Relaxed structures: InGa4Sb5

In InGa4Sb5, one Ga atom in 12 (site 2 of 4) was replaced by Al or Zn. All runs used one cell of 30 atoms, in which the atoms and the lattice relaxed.

Al substituting for Ga (site 2 of 4) in InGa4Sb5 (Cm), 1 in 12, relaxed in PBEsol (VASP):
30
Lattice="7.2662 -6.565 0.0046 7.2662 6.565 0.0046 -5.2786 0 9.3581" pbc="T T T"
Ga 7.295 -2.191 0.037
Ga 0.028 0 0.023
Ga 7.295 2.191 0.037
Sb 9.882 -2.186 0.602
Sb 2.611 0 0.602
Sb 9.882 2.186 0.602
Ga 3.291 -2.191 1.947
Ga 3.291 2.191 1.947
Ga 10.566 0 1.955
Sb 5.929 -2.189 2.311
Sb 13.203 0 2.314
Sb 5.929 2.189 2.311
Ga 6.604 -4.374 3.671
Ga 6.617 0 3.667
Ga 6.604 4.374 3.671
Sb 1.935 -2.201 4.231
Sb 9.212 0 4.24
Sb 1.935 2.201 4.231
Ga 2.618 -4.381 5.597
Al 2.618 0 5.598
Ga 2.618 4.381 5.597
Sb 5.238 -4.378 5.934
Sb 5.254 0 5.93
Sb 5.238 4.378 5.934
In 5.961 -2.189 7.501
In -1.31 0 7.5
In 5.961 2.189 7.501
Sb 1.46 -4.375 7.982
Sb 1.454 0 7.998
Sb 1.46 4.375 7.982

Zn substituting for Ga (site 2 of 4) in InGa4Sb5 (Cm), 1 in 12, relaxed in PBEsol (VASP):
30
Lattice="7.2581 -6.5256 0.0219 7.2581 6.5256 0.0219 -5.2504 0 9.3311" pbc="T T T"
Ga 0.03 0 0.023
Ga 7.279 -2.145 0.052
Ga 7.279 2.145 0.052
Sb 9.869 -2.171 0.612
Sb 2.603 0 0.62
Sb 9.869 2.171 0.612
Ga 3.275 -2.189 1.972
Ga 10.568 0 1.97
Ga 3.275 2.189 1.972
Sb 5.912 -2.168 2.328
Sb 5.912 2.168 2.328
Sb 13.197 0 2.354
Ga 6.633 -4.333 3.682
Ga 6.617 0 3.707
Ga 6.633 4.333 3.682
Sb 1.947 -2.144 4.258
Sb 9.213 0 4.253
Sb 1.947 2.144 4.258
Ga 2.625 -4.336 5.573
Zn 2.62 0 5.583
Ga 2.625 4.336 5.573
Sb 5.241 -4.354 5.937
Sb 5.192 0 5.918
Sb 5.241 4.354 5.937
In 5.993 -2.15 7.488
In -1.259 0 7.51
In 5.993 2.15 7.488
Sb 1.498 0 7.938
Sb 1.488 -4.337 7.976
Sb 1.488 4.337 7.976
